Relaxed structures: Pb2CoZnS4

Hydrostatic pressure was applied to Pb2CoZnS4. The atoms and the lattice relaxed at each pressure.

Pb2CoZnS4 (P4/mmm), at 1 GPa, spin-polarized, relaxed in PBEsol:
{"group": "P4/mmm", "cell": {"a": 4.409, "c": 9.702}, "sites": [["Co", "1b", 0, 0, 0.5], ["Pb", "2h", 0.5, 0.5, 0.3016], ["S", "2e", 0, 0.5, 0.5], ["S", "2g", 0, 0, 0.2187], ["Zn", "1a", 0, 0, 0]]}

Pb2CoZnS4 (P4/mmm), at 2 GPa, spin-polarized, relaxed in PBEsol:
{"group": "P4/mmm", "cell": {"a": 4.389, "c": 9.597}, "sites": [["Co", "1b", 0, 0, 0.5], ["Pb", "2h", 0.5, 0.5, 0.2997], ["S", "2e", 0, 0.5, 0.5], ["S", "2g", 0, 0, 0.2205], ["Zn", "1a", 0, 0, 0]]}

Pb2CoZnS4 (P4/mmm), at 3 GPa, spin-polarized, relaxed in PBEsol:
{"group": "P4/mmm", "cell": {"a": 4.37, "c": 9.503}, "sites": [["Co", "1b", 0, 0, 0.5], ["Pb", "2h", 0.5, 0.5, 0.2977], ["S", "2e", 0, 0.5, 0.5], ["S", "2g", 0, 0, 0.2221], ["Zn", "1a", 0, 0, 0]]}
